Computed properties of ScKH2F2 (R3m)

ScKH2F2 was modelled from LuAgH2F2 (R3m; itself made from CaF2 by substitution) by replacing Ag by Au, then replacing Lu by Sc, then replacing Au by K.

How was it computed?
We optimised the atoms and lattice with plane-wave rev-vdW-DF2 in VASP, keeping the symmetry. We then ran revTPSS (VASP) on the result.

Computing times, on virtual CPUs of a shared server
Method | k-points | One run
rev-vdW-DF2 (VASP) | 8×8×8 | 93 s on 1 CPU
revTPSS (VASP) | 8×8×8 | 10 min on 1 CPU
One run is the wall time to compute the 6-atom cell from scratch, at fixed geometry with those k-points, plus any analysis of its bands, orbitals and charges, which differs between methods.

An atom moved by 0.9 Å as the cell relaxed, so its bonds may not be those that it was built with. The cell's proportions changed by 42% as it relaxed. A machine-learned potential finds that this structure, once disturbed, distorts and gains at least 10 meV per atom. In rev-vdW-DF2, the conduction edge lies off the points of symmetry and was only roughly located, which at times puts the electron mass 10% or more off.

Where are the atoms?
The crystal is trigonal (R3m). Its primitive cell in POSCAR format:
ScKH2F2
1.0
1.8645 3.2294 0
-1.8645 3.2294 0
0 -2.1529 6.8351
H F K Sc
2 2 1 1
Direct
0.9038 0.9038 0.7114
0.3517 0.3517 0.0552
0.6456 0.6456 0.9369
0.0973 0.0973 0.2919
0.5019 0.5019 0.5058
0.9996 0.9996 0.9988

K has 4 F at 2.60 to 2.95 and 4 H at 2.57 to 3.08 Å; Sc has 4 F at 2.00 to 2.19 and 4 H at 1.96 to 2.19 Å.

What does the calculation predict?
Property | Method and value
Band gap (eV) | rev-vdW-DF2 gives 3.37, revTPSS gives 3.84
Formation energy (eV/atom) | rev-vdW-DF2 gives −1.986
Volume per atom (Å³) | rev-vdW-DF2 gives 13.72
Harmonic-mean electron mass (m_e) | rev-vdW-DF2 gives 6.872

In rev-vdW-DF2 the gap is nearly direct; the conduction edge is mainly Sc d.